Crystal record: SrCoCO2 (P4/mmm)

SrCoCO2 was derived from SrFeCO2 (P4/mmm; itself made from SrFeO3 by substitution) by replacing Fe by Co.

PBEsol: plane-wave DFT (VASP), gave the structure
PBE+U: plane-wave DFT (GPAW; U = 3.3 eV on Co 3d, U = 4.0 eV on Fe 3d, U = 3.9 eV on Mn 3d, U = 6.2 eV on Ni 3d), at the PBEsol geometry
PET-OMat-S: machine-learned potential, relaxed for itself

Computing times, on virtual CPUs of a shared server
Method | k-points | One run
PBEsol (VASP) | 9×9×10 | not given
PBE+U (GPAW) | 9×9×10 | 6.7 min on 2 CPUs
r2SCAN+rVV10 (VASP) | 9×9×10 | not given
PET-OMat-S | n/a | under 1 s on 1 CPU
One run is the wall time to compute the 5-atom cell from scratch, at fixed geometry with those k-points, plus any analysis of its bands, orbitals and charges, which differs between methods.

A machine-learned potential finds that this structure, once disturbed, distorts and gains at least 499 meV per atom. The formation energy's elemental references include diamond-cubic C. Bulk SrCoCO2 was computed with parallel spins. At its relaxed geometry under PBEsol, the lower of two antiparallel starts ends about 20 meV per magnetic atom higher, and no other order was tried.

data_SrCoCO2
_symmetry_space_group_name_H-M 'P4/mmm'
_symmetry_Int_Tables_number 123
_cell_length_a 4.022
_cell_length_b 4.022
_cell_length_c 3.512
_cell_angle_alpha 90
_cell_angle_beta 90
_cell_angle_gamma 90
loop_
_atom_site_label
_atom_site_fract_x
_atom_site_fract_y
_atom_site_fract_z
C1 0.5 0.5 0
O1 0 0.5 0.5
Co1 0.5 0.5 0.5
Sr1 0 0 0

At 0 K, PET-OMat-S finds it unstable, with imaginary vibration at the zone centre (down to 197i cm⁻¹).

Formation energy (eV/atom): PBEsol gives −0.708
Spin moment per atom (μB): PBEsol gives 0.14, PBE+U gives 0.26
Volume per atom (Å³): PBEsol gives 11.36, PET-OMat-S gives 12.03
Bulk modulus (GPa): PET-OMat-S gives 125

It has no band gap in PBEsol, and the states at the Fermi level are mainly Co d and O p.